Relaxed structures: Pb3SnS3Te

In Pb3SnS3Te, every Pb atom was replaced by Ge or Cd. Each began in the structure of Pb3SnS3Te, and the atoms and the lattice relaxed within its symmetry.

Pb3SnS3Te (Amm2), unstable to distortion according to a learned potential, relaxed in PBEsol (VASP):
{"group": "Amm2", "cell": {"a": 4.244, "b": 12.031, "c": 8.475}, "sites": [["Pb", "2b", 0.5, 0, 0.9837], ["Pb", "4d", 0, 0.2414, 0.7459], ["S", "2a", 0, 0, 0.7434], ["S", "4e", 0.5, 0.2466, 0.5033], ["Sn", "2b", 0.5, 0, 0.5185], ["Te", "2a", 0, 0, 0.256]]}

Ge3SnS3Te (Amm2), unstable to distortion according to a learned potential, relaxed in PBEsol (VASP) (doubtful: it relaxed to a cell whose proportions differ from the given one's by over 8%):
{"group": "Amm2", "cell": {"a": 3.918, "b": 11.225, "c": 8.188}, "sites": [["Ge", "2b", 0.5, 0, 0.9805], ["Ge", "4d", 0, 0.2456, 0.7191], ["S", "2a", 0, 0, 0.7725], ["S", "4e", 0.5, 0.2445, 0.0208], ["Sn", "2b", 0.5, 0, 0.521], ["Te", "2a", 0, 0, 0.2462]]}

Cd3SnS3Te (Amm2), relaxed in r2SCAN (VASP):
{"group": "Amm2", "cell": {"a": 4.129, "b": 11.165, "c": 8.241}, "sites": [["Cd", "2b", 0.5, 0, 0.9715], ["Cd", "4d", 0, 0.242, 0.7844], ["S", "2a", 0, 0, 0.7493], ["S", "4e", 0.5, 0.2434, 0.9891], ["Sn", "2b", 0.5, 0, 0.5036], ["Te", "2a", 0, 0, 0.2286]]}

Cd3SnS3Te (Amm2), relaxed in PBEsol (VASP):
{"group": "Amm2", "cell": {"a": 4.028, "b": 11.184, "c": 7.995}, "sites": [["Cd", "2b", 0.5, 0, 0.9773], ["Cd", "4d", 0, 0.2418, 0.7561], ["S", "2a", 0, 0, 0.7604], ["S", "4e", 0.5, 0.2471, 0.0001], ["Sn", "2b", 0.5, 0, 0.5117], ["Te", "2a", 0, 0, 0.238]]}

Cd3SnS3Te (Amm2), held on the lattice of Pb3SnS3Te, relaxed in r2SCAN (VASP):
{"group": "Amm2", "cell": {"a": 4.294, "b": 12.175, "c": 8.68}, "sites": [["Cd", "2b", 0.5, 0, 0.9828], ["Cd", "4d", 0, 0.218, 0.6909], ["S", "2a", 0, 0, 0.8041], ["S", "4e", 0.5, 0.2452, 0.54], ["Sn", "2b", 0.5, 0, 0.4948], ["Te", "2a", 0, 0, 0.2563]]}

Cd3SnS3Te (Amm2), held on the lattice of Pb3SnS3Te, relaxed in PBEsol (VASP):
{"group": "Amm2", "cell": {"a": 4.242, "b": 12.025, "c": 8.471}, "sites": [["Cd", "2b", 0.5, 0, 0.9815], ["Cd", "4d", 0, 0.2368, 0.6973], ["S", "2a", 0, 0, 0.79], ["S", "4e", 0.5, 0.2448, 0.5322], ["Sn", "2b", 0.5, 0, 0.5152], ["Te", "2a", 0, 0, 0.2544]]}
